Magnetic moments of Na3Co2O4 (Cmcm)

The starting structure is Materials Project mp-754437.

Method
VASP relaxed the atoms and the lattice in PBE+U, with PBE PAW potentials (O, Na_pv, Co), a 520 eV cutoff, Gaussian smearing of 0.05 eV, U = 3.32 eV on Co d and 5×5×2 k-points along the computed cell's own vectors. r2SCAN was run once at that geometry, with no U, from the same starting spins. The spins are collinear and spin–orbit coupling is left out, so no moment has an orbital part. An atom's moment is the part within a sphere round it, so the atoms' moments needn't add up to the cell's. In a test, such moments on V to Ni lay typically 0.2 to 0.4 μB from measured ordered moments. In a test, a search of spin orders like the one below ended with antiparallel spins for three in four known antiferromagnets, and with parallel ones for seven in eight ferromagnets.

Computing times, on virtual CPUs of a shared server
Method | k-points | Work | Runs | Total CPU time
PBE+U (VASP) | 5×5×2 | 1 cell of 18 atoms, relaxed | 13 | 6 h
r2SCAN (VASP) | 5×5×2 | 1 cell of 18 atoms, fixed geometry | 1 | 31 min
A total includes any relaxation, mostly from another method's geometry, and further runs for band edges, spin states, other properties or references, whose cells and meshes can differ.

The PBE+U formation energy is against the pure elements, each relaxed by the same method but with no U on Co. It includes the fitted corrections of Wang et al. (2021) that the Materials Project uses: −0.687 eV for each O and −1.638 eV for each Co. In a test on known compounds, such values lay typically 0.05 eV per atom from measured enthalpies, and over 0.18 in one case of ten. It doesn't show whether the crystal is stable against other compounds.

Results
Property | Method and value
Net spin moment of the 18-atom cell | PBE+U gives 6.00 μB, r2SCAN gives 6.00 μB
Formation energy | PBE+U gives −1.502 eV/atom
Volume | PBE+U gives 13.34 Å³ per atom

In PBE+U the state given has parallel spins, and a gap at the computed k-points. Its spins started with sizes of 0.6 μB on Co. The crystal was first relaxed from a start with parallel spins, and two other patterns of signs were then tried at that geometry. The first state is the one given. The nearest other had antiparallel spins that don't cancel, with a net moment of 4.00 μB for this cell, and lay 12 meV per atom of Co above it. An order that wasn't tried may lie lower. The same was done from high starting moments on Co, which ended 11 meV per atom higher, with up to 2.6 μB on Co. The relaxation kept the symmetry of the atoms and their starting spins. Any distortions of under 0.02 Å were then averaged out.

Structure
The crystal is orthorhombic, Cmcm (No. 63), with a = 5.691 Å, b = 8.127 Å, c = 10.385 Å. These and the sites are of the conventional cell, and the computed one has 18 atoms.

Element | Site | Position | Spin moment in PBE+U (μB) | Spin moment in r2SCAN (μB)
O | 16h | 0.2180, 0.0825, 0.1129 | 0.04 | 0.08
Na | 8f | 0, 0.3552, 0.0656 | 0.00 | 0.00
Na | 4c | 0, 0.6862, 1/4 | 0.00 | 0.00
Co | 4a | 0, 0, 0 | 1.72 | 1.49
Co | 4c | 0, 0.0790, 1/4 | 1.08 | 1.22